Triclinic Sn2Bi2Te3Se3 from first principles

This crystal was built from GeBiTe3 (P21/m) by replacing Ge by Sn, then making a 2 + 2 superlattice of Te and Se (010) planes ({11-20} on the underlying hexagonal axes).

How was it computed?
r2SCAN+rVV10: meta-GGA DFT (VASP), gave the structure
HSE06: hybrid DFT (VASP), at the r2SCAN+rVV10 geometry
rev-vdW-DF2: plane-wave DFT (VASP), relaxed for itself

Computing times, on virtual CPUs of a shared Intel Xeon server
Method | k-points | One run
r2SCAN+rVV10 (VASP) | 4×4×3 | 3.7 min on 16 CPUs
rev-vdW-DF2 (VASP) | 4×4×3 | 2.8 min on 12 CPUs
rSCAN (VASP) | 4×4×3 | 5.9 min on 4 CPUs
MS-B86bl (VASP) | 4×4×3 | 5.6 min on 12 CPUs
HSE06 (VASP) | 4×4×4 | 79 min on 16 CPUs
One run is the wall time to compute the 20-atom cell from scratch, at fixed geometry with those k-points, plus any analysis of its bands, orbitals and charges, which differs between methods. HSE06 (VASP) takes its exact exchange from every second k-point along each axis.

HSE06 tends to make a metal's bands too wide and its moments too large, so a GGA is often nearer to measurement. The density of states is a broadened average over interpolated bands, and can be 20% or more from the value at the Fermi level itself.

Where are the atoms?
{"space_group": "P-1 (No. 2)", "abc_angstrom": [7.304, 8.402, 10.2], "angles": [89.21, 77.46, 89.94], "sites": [["Sn", "2i", 0.3521, 0.384, 0.1948], ["Sn", "2i", 0.366, 0.864, 0.2007], ["Se", "2i", 0.0063, 0.623, 0.6497], ["Te", "2i", 0.0214, 0.137, 0.6346], ["Se", "2i", 0.475, 0.616, 0.3425], ["Te", "2i", 0.4592, 0.126, 0.3769], ["Se", "2i", 0.2547, 0.6216, 0.0127], ["Te", "2i", 0.2522, 0.1206, 0.9997], ["Bi", "2i", 0.1414, 0.3887, 0.8119], ["Bi", "2i", 0.8593, 0.1315, 0.2046]]}

What does the calculation predict?
Formation energy (eV/atom): r2SCAN+rVV10 gives −0.305, rev-vdW-DF2 gives −0.280
Volume per atom (Å³): r2SCAN+rVV10 gives 30.55, rev-vdW-DF2 gives 30.53
Density of states within 0.4 eV of E_F (states/eV per atom): r2SCAN+rVV10 gives 0.36, HSE06 gives 0.31, rev-vdW-DF2 gives 0.41

It has no band gap in r2SCAN+rVV10, and the states at the Fermi level are mainly Te p, Se p and Sn s. It has none in HSE06 either.